SrIr2In9 (P6/mmm)

The starting structure is a calculated one from the Alexandria database (agm002358018).

How was it computed?
We optimised the atoms and lattice with plane-wave r2SCAN in our DFT code, keeping the symmetry. For comparison we relaxed it with PBEsol (our DFT code), the machine-learned potential PET-MAD-S 1.6 and the hybrid HSE06 (our DFT code).

Computing times, on virtual CPUs of a shared AMD EPYC server
Method | k-points | One run
r2SCAN (our DFT code) | 4×4×8 | 63 s on 1 CPU
r2SCAN (VASP) | 4×4×8 | not given
PBEsol (our DFT code) | 4×4×8 | 36 s on 1 CPU
r2SCAN+rVV10 (VASP) | 4×4×8 | not given
HSE06 (our DFT code) | 4×4×8 | 69 s on 8 CPUs
PET-MAD-S 1.6 | n/a | under 1 s on 1 CPU
One run is the wall time to compute the 12-atom cell from scratch, at fixed geometry with those k-points, plus any analysis of its bands, orbitals and charges, which differs between methods.

HSE06 tends to make a metal's bands too wide and its moments too large, so a GGA is often nearer to measurement. The density of states is a broadened average over interpolated bands, and can be 20% or more from the value at the Fermi level itself. The k-mesh alone can make changes of about 3% in the density of states, so its trend here is hardly resolved.

Where are the atoms?
The crystal is hexagonal (P6/mmm). Its primitive cell in fractional coordinates:
a, b, c = 8.926, 8.926, 4.251 Å; α, β, γ = 90°, 90°, 120°
Sr 0 0 0
In 0.5 0 0
In 0.5 0.5 0
In 0 0.5 0
In 0.2054 0.4108 0.5
In 0.7946 0.5892 0.5
In 0.7946 0.2054 0.5
In 0.2054 0.7946 0.5
In 0.5892 0.7946 0.5
In 0.4108 0.2054 0.5
Ir 0.3333 0.6667 0
Ir 0.6667 0.3333 0

What does the calculation predict?
Formation energy (eV/atom): r2SCAN gives −0.340, PBEsol gives −0.240, PET-MAD-S 1.6 gives −0.355, HSE06 gives −0.344
Bulk modulus (GPa): PBEsol gives 68, PET-MAD-S 1.6 gives 67, HSE06 gives 70
Density of states within 0.4 eV of E_F (states/eV per atom): r2SCAN gives 0.25, PBEsol gives 0.31, HSE06 gives 0.21
Shear modulus (GPa): PBEsol gives 31, PET-MAD-S 1.6 gives 30, HSE06 gives 35

What is known of its stability?
At 0 K, PBEsol finds no imaginary vibration at the zone centre.